Relaxed structures: In6NP3Sb2

A uniaxial stress strained In6NP3Sb2 along [1-100]. Positive strain is tensile. Indices refer to the conventional cell of the ordered crystal (P3m1). The atoms and the rest of the lattice relaxed, so that the only stress is the imposed one.

In6NP3Sb2 (P3m1), -0.8% uniaxial strain along [1-100], relaxed in r2SCAN (VASP):
{"group": "Cm", "cell": {"a": 7.236, "b": 4.227, "c": 20.99, "beta": 90.22}, "sites": [["In", "2a", 0.0015, 0, 0.9747], ["In", "2a", 0.1659, 0.5, 0.1366], ["In", "2a", 0.1664, 0.5, 0.6872], ["In", "2a", 0.332, 0, 0.3327], ["In", "2a", 0.3332, 0, 0.8496], ["In", "2a", 0.4992, 0.5, 0.5259], ["N", "2a", 0.3325, 0, 0.9526], ["P", "2a", 0.0002, 0, 0.0985], ["P", "2a", 0.0007, 0, 0.6459], ["P", "2a", 0.1674, 0.5, 0.8079], ["Sb", "2a", 0.1669, 0.5, 0.2729], ["Sb", "2a", 0.3341, 0, 0.4655]]}

In6NP3Sb2 (P3m1), -0.8% uniaxial strain along [1-100], relaxed in PBE (VASP):
{"group": "Cm", "cell": {"a": 7.307, "b": 4.269, "c": 21.223, "beta": 90.21}, "sites": [["In", "2a", 0.0015, 0, 0.9745], ["In", "2a", 0.1661, 0.5, 0.1365], ["In", "2a", 0.1663, 0.5, 0.6874], ["In", "2a", 0.3322, 0, 0.3329], ["In", "2a", 0.333, 0, 0.8493], ["In", "2a", 0.4991, 0.5, 0.5264], ["N", "2a", 0.3323, 0, 0.9521], ["P", "2a", 0.0004, 0, 0.0984], ["P", "2a", 0.0006, 0, 0.6461], ["P", "2a", 0.1672, 0.5, 0.8078], ["Sb", "2a", 0.1671, 0.5, 0.273], ["Sb", "2a", 0.334, 0, 0.4657]]}

In6NP3Sb2 (P3m1), -1.6% uniaxial strain along [1-100], relaxed in r2SCAN (VASP):
{"group": "Cm", "cell": {"a": 7.177, "b": 4.243, "c": 21.017, "beta": 90.46}, "sites": [["In", "2a", 0.0025, 0, 0.9748], ["In", "2a", 0.165, 0.5, 0.1366], ["In", "2a", 0.1663, 0.5, 0.6874], ["In", "2a", 0.3305, 0, 0.3328], ["In", "2a", 0.3332, 0, 0.8497], ["In", "2a", 0.4983, 0.5, 0.5261], ["N", "2a", 0.332, 0, 0.9525], ["P", "2a", 0.0003, 0, 0.0984], ["P", "2a", 0.0016, 0, 0.6458], ["P", "2a", 0.1683, 0.5, 0.8078], ["Sb", "2a", 0.167, 0.5, 0.2727], ["Sb", "2a", 0.3348, 0, 0.4654]]}

In6NP3Sb2 (P3m1), -1.6% uniaxial strain along [1-100], relaxed in PBE (VASP):
{"group": "Cm", "cell": {"a": 7.248, "b": 4.285, "c": 21.249, "beta": 90.44}, "sites": [["In", "2a", 0.0027, 0, 0.9745], ["In", "2a", 0.1654, 0.5, 0.1366], ["In", "2a", 0.1661, 0.5, 0.6875], ["In", "2a", 0.3308, 0, 0.333], ["In", "2a", 0.3329, 0, 0.8494], ["In", "2a", 0.4982, 0.5, 0.5265], ["N", "2a", 0.3317, 0, 0.952], ["P", "2a", 0.0007, 0, 0.0983], ["P", "2a", 0.0014, 0, 0.646], ["P", "2a", 0.1681, 0.5, 0.8077], ["Sb", "2a", 0.1673, 0.5, 0.2728], ["Sb", "2a", 0.3347, 0, 0.4657]]}

In6NP3Sb2 (P3m1), -2.4% uniaxial strain along [1-100], relaxed in r2SCAN (VASP):
{"group": "Cm", "cell": {"a": 7.119, "b": 4.259, "c": 21.045, "beta": 90.72}, "sites": [["In", "2a", 0.0032, 0, 0.9748], ["In", "2a", 0.164, 0.5, 0.1367], ["In", "2a", 0.1663, 0.5, 0.6875], ["In", "2a", 0.3291, 0, 0.3329], ["In", "2a", 0.3333, 0, 0.8498], ["In", "2a", 0.4975, 0.5, 0.5262], ["N", "2a", 0.3317, 0, 0.9525], ["P", "2a", 0.0005, 0, 0.0982], ["P", "2a", 0.0026, 0, 0.6458], ["P", "2a", 0.1694, 0.5, 0.8078], ["Sb", "2a", 0.1671, 0.5, 0.2726], ["Sb", "2a", 0.3354, 0, 0.4653]]}

In6NP3Sb2 (P3m1), -2.4% uniaxial strain along [1-100], relaxed in PBE (VASP):
{"group": "Cm", "cell": {"a": 7.189, "b": 4.301, "c": 21.275, "beta": 90.69}, "sites": [["In", "2a", 0.0033, 0, 0.9746], ["In", "2a", 0.1644, 0.5, 0.1366], ["In", "2a", 0.1662, 0.5, 0.6876], ["In", "2a", 0.3294, 0, 0.3331], ["In", "2a", 0.3329, 0, 0.8494], ["In", "2a", 0.4974, 0.5, 0.5266], ["N", "2a", 0.3313, 0, 0.952], ["P", "2a", 0.0008, 0, 0.0982], ["P", "2a", 0.0024, 0, 0.646], ["P", "2a", 0.169, 0.5, 0.8076], ["Sb", "2a", 0.1674, 0.5, 0.2727], ["Sb", "2a", 0.3355, 0, 0.4656]]}

In6NP3Sb2 (P3m1), -2.4% uniaxial strain along [1-100], other dimensions held, relaxed in r2SCAN (VASP):
{"group": "Cm", "cell": {"a": 7.119, "b": 4.211, "c": 20.963, "beta": 90.0}, "sites": [["In", "2a", 0.0007, 0, 0.0252], ["In", "2a", 0.1627, 0.5, 0.8634], ["In", "2a", 0.1668, 0.5, 0.3124], ["In", "2a", 0.3297, 0, 0.667], ["In", "2a", "1/3", 0, 0.1501], ["In", "2a", 0.4994, 0.5, 0.4737], ["N", "2a", 0.3311, 0, 0.0471], ["P", "2a", 0.0031, 0, 0.3542], ["P", "2a", 0.1694, 0.5, 0.1922], ["P", "2a", 0.499, 0.5, 0.9019], ["Sb", "2a", 0.1675, 0.5, 0.7278], ["Sb", "2a", 0.3372, 0, 0.5349]]}

In6NP3Sb2 (P3m1), -2.4% uniaxial strain along [1-100], other dimensions held, relaxed in PBE (VASP):
{"group": "Cm", "cell": {"a": 7.189, "b": 4.253, "c": 21.198, "beta": 90.0}, "sites": [["In", "2a", 0.0008, 0, 0.0254], ["In", "2a", 0.163, 0.5, 0.8634], ["In", "2a", 0.1667, 0.5, 0.3123], ["In", "2a", 0.3302, 0, 0.6669], ["In", "2a", 0.333, 0, 0.1504], ["In", "2a", 0.4995, 0.5, 0.4733], ["N", "2a", 0.3307, 0, 0.0476], ["P", "2a", 0.0028, 0, 0.354], ["P", "2a", 0.1689, 0.5, 0.1923], ["P", "2a", 0.4992, 0.5, 0.902], ["Sb", "2a", 0.168, 0.5, 0.7277], ["Sb", "2a", 0.3372, 0, 0.5347]]}
